Relaxed structures: HfZrTi2O8

In HfZrTi2O8 at 7.5 GPa, every Ti atom was replaced by Si, Ge or Nb. Each began in the structure of HfZrTi2O8, and the atoms and the lattice relaxed at 7.5 GPa within its symmetry.

HfZrSi2O8 (Pmm2), at 7.5 GPa, relaxed in PBEsol (VASP):
{"group": "Pmm2", "cell": {"a": 3.093, "b": 3.502, "c": 10.602}, "sites": [["Hf", "1a", 0, 0, 0.5108], ["O", "1b", 0, 0.5, 0.0693], ["O", "1b", 0, 0.5, 0.3511], ["O", "1b", 0, 0.5, 0.597], ["O", "1b", 0, 0.5, 0.8166], ["O", "1c", 0.5, 0, 0.1519], ["O", "1c", 0.5, 0, 0.4024], ["O", "1c", 0.5, 0, 0.6788], ["O", "1c", 0.5, 0, 0.9321], ["Si", "1a", 0, 0, 0.0088], ["Si", "1d", 0.5, 0.5, 0.7402], ["Zr", "1d", 0.5, 0.5, 0.241]]}

HfZrGe2O8 (Pmm2), at 7.5 GPa, relaxed in PBEsol (VASP):
{"group": "Pmm2", "cell": {"a": 3.358, "b": 3.427, "c": 10.45}, "sites": [["Ge", "1a", 0, 0, 0.9982], ["Ge", "1d", 0.5, 0.5, 0.7501], ["Hf", "1a", 0, 0, 0.5034], ["O", "1b", 0, 0.5, 0.0786], ["O", "1b", 0, 0.5, 0.3489], ["O", "1b", 0, 0.5, 0.5971], ["O", "1b", 0, 0.5, 0.8325], ["O", "1c", 0.5, 0, 0.1524], ["O", "1c", 0.5, 0, 0.4048], ["O", "1c", 0.5, 0, 0.6698], ["O", "1c", 0.5, 0, 0.9165], ["Zr", "1d", 0.5, 0.5, 0.2478]]}

HfZrNb2O8 (Pmm2), at 7.5 GPa, relaxed in PBEsol (VASP):
{"group": "Pmm2", "cell": {"a": 3.513, "b": 3.519, "c": 9.956}, "sites": [["Hf", "1a", 0, 0, 0.4974], ["Nb", "1a", 0, 0, 0.0019], ["Nb", "1d", 0.5, 0.5, 0.2485], ["O", "1b", 0, 0.5, 0.1071], ["O", "1b", 0, 0.5, 0.3523], ["O", "1b", 0, 0.5, 0.6048], ["O", "1b", 0, 0.5, 0.8622], ["O", "1c", 0.5, 0, 0.1439], ["O", "1c", 0.5, 0, 0.3892], ["O", "1c", 0.5, 0, 0.6421], ["O", "1c", 0.5, 0, 0.8986], ["Zr", "1d", 0.5, 0.5, 0.7519]]}
